Relaxed structures: Zr2O2STe

Films of Zr2O2STe with (100) faces were cut to different thicknesses. Each has the bulk's composition, and bare surfaces. The in-plane lattice was held at the bulk's, and all atoms relaxed.

Zr2O2STe (P21), relaxed in LDA (VASP):
{"group": "P2_1", "cell": {"a": 5.81, "b": 5.791, "c": 5.845, "beta": 91.95}, "sites": [["O", "2a", 0.0892, 0.403, 0.3352], ["O", "2a", 0.3956, 0.6036, 0.8646], ["S", "2a", 0.0841, 0.9085, 0.1659], ["Te", "2a", 0.3969, 0.1037, 0.6382], ["Zr", "2a", 0.1574, 0.6579, 0.5849], ["Zr", "2a", 0.3143, 0.3233, 0.0774]]}

The (100) surface of Zr2O2STe (P21), 5.8 Å film, relaxed in LDA (VASP):
12
Lattice="5.8438 0 0 0 5.7921 0 0 0 17.6085" pbc="T T F"
Te 3.824 3.32 6.371
O 4.863 0.457 6.802
Zr 0.165 4.85 7.351
S 1.179 2.366 8.032
O 2.051 5.33 8.046
Zr 3.484 1.053 8.139
Zr 2.746 3.949 9.47
O 4.179 2.434 9.563
S 5.052 5.262 9.577
Zr 0.222 1.954 10.258
O 1.368 3.353 10.806
Te 2.407 0.424 11.238

The (100) surface of Zr2O2STe (P21), 11.6 Å film, relaxed in LDA (VASP):
24
Lattice="5.8438 0 0 0 5.7921 0 0 0 23.4159" pbc="T T F"
Te 3.836 3.329 6.282
O 5.016 0.405 6.722
Zr 0.264 4.764 7.338
Zr 3.56 1.006 7.952
O 2.099 5.293 8.17
S 1.143 2.355 8.309
O 4.135 2.353 9.402
S 5.017 5.271 9.488
Zr 2.698 3.863 9.623
Zr 5.696 1.937 10.693
O 1.097 3.555 11.04
Te 2.393 0.623 11.091
Te 4.031 3.519 12.325
O 5.328 0.659 12.376
Zr 0.729 4.833 12.723
Zr 3.726 0.967 13.793
S 1.407 2.375 13.928
O 2.289 5.249 14.014
S 5.281 5.251 15.107
O 4.325 2.397 15.246
Zr 2.865 3.902 15.464
Zr 0.317 1.868 16.078
O 1.409 3.301 16.694
Te 2.588 0.432 17.134

The (100) surface of Zr2O2STe (P21), 17.4 Å film, relaxed in LDA (VASP):
36
Lattice="5.8438 0 0 0 5.7921 0 0 0 29.2233" pbc="T T F"
Te 3.841 3.319 6.279
O 5.029 0.395 6.71
Zr 0.274 4.754 7.331
Zr 3.572 0.992 7.941
O 2.108 5.286 8.169
S 1.145 2.347 8.317
O 4.128 2.334 9.4
S 5.026 5.26 9.478
Zr 2.706 3.853 9.624
Zr 5.7 1.931 10.69
Te 2.385 0.602 11.099
O 1.11 3.532 11.071
O 5.374 0.635 12.348
Te 4.03 3.527 12.311
Zr 0.781 4.783 12.783
Zr 3.772 0.937 13.701
S 1.349 2.385 14.112
O 2.317 5.256 14.094
O 4.301 2.36 15.129
S 5.269 5.282 15.112
Zr 2.846 3.833 15.523
Zr 5.837 1.887 16.44
Te 2.588 0.631 16.912
O 1.244 3.531 16.875
Te 4.233 3.498 18.124
O 5.508 0.636 18.152
Zr 0.918 4.827 18.533
Zr 3.912 0.957 19.6
S 1.592 2.364 19.745
O 2.49 5.23 19.823
S 5.473 5.243 20.906
O 4.51 2.39 21.054
Zr 3.046 3.888 21.282
Zr 0.5 1.858 21.892
O 1.589 3.291 22.514
Te 2.777 0.423 22.945
